Relaxed structures: Yb6O6SeS2

In Yb6O6SeS2, every Yb atom was replaced by Sc, La or Lu. Each began in the structure of Yb6O6SeS2, and the atoms and the lattice relaxed within its symmetry.

Yb6O6SeS2 (P-31m), relaxed in r2SCAN (VASP):
{"group": "P-31m", "cell": {"a": 6.428, "c": 6.541}, "sites": [["O", "6k", 0, 0.3333, 0.3724], ["S", "2c", "1/3", "2/3", 0], ["Se", "1a", 0, 0, 0], ["Yb", "6k", 0, 0.3359, 0.7128]]}

Yb6O6SeS2 (P-31m), relaxed in r2SCAN-L (VASP):
{"group": "P-31m", "cell": {"a": 6.439, "c": 6.538}, "sites": [["O", "6k", 0, 0.3332, 0.3718], ["S", "2c", "1/3", "2/3", 0], ["Se", "1a", 0, 0, 0], ["Yb", "6k", 0, 0.3361, 0.7139]]}

Sc6O6SeS2 (P-31m), relaxed in PBEsol (VASP):
{"group": "P-31m", "cell": {"a": 6.11, "c": 6.286}, "sites": [["O", "6k", 0, 0.3333, 0.3711], ["S", "2c", "1/3", "2/3", 0], ["Sc", "6k", 0, 0.3364, 0.711], ["Se", "1a", 0, 0, 0]]}

Sc6O6SeS2 (P-31m), relaxed in r2SCAN-L (VASP):
{"group": "P-31m", "cell": {"a": 6.147, "c": 6.316}, "sites": [["O", "6k", 0, 0.3334, 0.3716], ["S", "2c", "1/3", "2/3", 0], ["Sc", "6k", 0, 0.3366, 0.7113], ["Se", "1a", 0, 0, 0]]}

La6O6SeS2 (P-31m), relaxed in PBEsol (VASP):
{"group": "P-31m", "cell": {"a": 6.975, "c": 6.946}, "sites": [["La", "6k", 0, 0.3362, 0.7176], ["O", "6k", 0, 0.3333, 0.3729], ["S", "2c", "1/3", "2/3", 0], ["Se", "1a", 0, 0, 0]]}

La6O6SeS2 (P-31m), relaxed in r2SCAN-L (VASP):
{"group": "P-31m", "cell": {"a": 7.035, "c": 7.006}, "sites": [["La", "6k", 0, 0.3374, 0.7176], ["O", "6k", 0, 0.3335, 0.373], ["S", "2c", "1/3", "2/3", 0], ["Se", "1a", 0, 0, 0]]}

Lu6O6SeS2 (P-31m), relaxed in PBEsol (VASP):
{"group": "P-31m", "cell": {"a": 6.405, "c": 6.508}, "sites": [["Lu", "6k", 0, 0.3361, 0.7152], ["O", "6k", 0, 0.333, 0.3713], ["S", "2c", "1/3", "2/3", 0], ["Se", "1a", 0, 0, 0]]}

Lu6O6SeS2 (P-31m), relaxed in r2SCAN-L (VASP):
{"group": "P-31m", "cell": {"a": 6.448, "c": 6.552}, "sites": [["Lu", "6k", 0, 0.3364, 0.7152], ["O", "6k", 0, 0.3331, 0.3716], ["S", "2c", "1/3", "2/3", 0], ["Se", "1a", 0, 0, 0]]}

La6O6SeS2 (P-31m), held on the lattice of Yb6O6SeS2, relaxed in r2SCAN (VASP):
{"group": "P-31m", "cell": {"a": 6.428, "c": 6.542}, "sites": [["La", "6k", 0, 0.3371, 0.7254], ["O", "6k", 0, 0.3308, 0.372], ["S", "2c", "1/3", "2/3", 0], ["Se", "1a", 0, 0, 0]]}

La6O6SeS2 (P-31m), held on the lattice of Yb6O6SeS2, relaxed in PBEsol (VASP):
{"group": "P-31m", "cell": {"a": 6.392, "c": 6.494}, "sites": [["La", "6k", 0, 0.3372, 0.7259], ["O", "6k", 0, 0.3306, 0.372], ["S", "2c", "1/3", "2/3", 0], ["Se", "1a", 0, 0, 0]]}

La6O6SeS2 (P-31m), held on the lattice of Yb6O6SeS2, relaxed in r2SCAN-L (VASP):
{"group": "P-31m", "cell": {"a": 6.439, "c": 6.538}, "sites": [["La", "6k", 0, 0.337, 0.7259], ["O", "6k", 0, 0.3309, 0.3718], ["S", "2c", "1/3", "2/3", 0], ["Se", "1a", 0, 0, 0]]}
